Crystal record: Pt2TeS (Fmmm)

This crystal was derived from PtS (P42/mmc) by replacing 50% of the S by Te in an ordered pattern. Relaxed with PBEsol (Quantum ESPRESSO) in place of PBEsol (VASP), this cell has proportions that differ by 10%, so its geometry is uncertain.

Method
VASP relaxed the cell in PBEsol, with PBE PAW potentials (S, Te, Pt), a 450 eV cutoff, Gaussian smearing of 0.1 eV. A copy was also relaxed with the machine-learned potential PET-OMAD-S and LDA (Quantum ESPRESSO).

Computing times, on virtual CPUs of a shared Intel Xeon server
Method | k-points | One run
PBEsol (VASP) | 8×8×8 | not given
LDA (Quantum ESPRESSO) | 8×8×8 | 2 min on 8 CPUs
PET-OMAD-S | n/a | under 1 s on 1 CPU
One run is the wall time to compute the 8-atom cell from scratch, at fixed geometry with those k-points, plus any analysis of its bands, orbitals and charges, which differs between methods.

The formation energy's elemental references include the S8 molecule. The density of states is a broadened average over interpolated bands, and can be 20% or more from the value at the Fermi level itself.

Structure
The crystal is orthorhombic, Fmmm (No. 69), with a = 7.243 Å, b = 7.380 Å, c = 13.122 Å. Its sites are Te 8i (0, 0, 0.3805); S 8i (0, 0, 0.1348); Pt 8c (0, 1/4, 1/4), 8g (0.224, 0, 0).

Stability
At 0 K, PBEsol finds it unstable, with imaginary vibration in a supercell of 16 atoms (down to 28i cm⁻¹).

Properties
Property | PBEsol | PET-OMAD-S | LDA
Formation energy (eV/atom) | −0.205 | −0.184 | −0.196
Volume per atom (Å³) | 21.92 | 22.13 | 20.91
Bulk modulus (GPa) | 101 | 97 | n/a
Density of states within 0.4 eV of E_F (states/eV per atom) | 0.22 | n/a | 0.42
Shear modulus (GPa) | 17 | 19 | n/a
Debye temperature from elasticity (K) | 156 | 164 | n/a

It has no band gap in PBEsol. In Quantum ESPRESSO, PBEsol gives a volume per atom of 21.37 Å³ and a density of states within 0.4 eV of E_F of 0.42 states/eV per atom.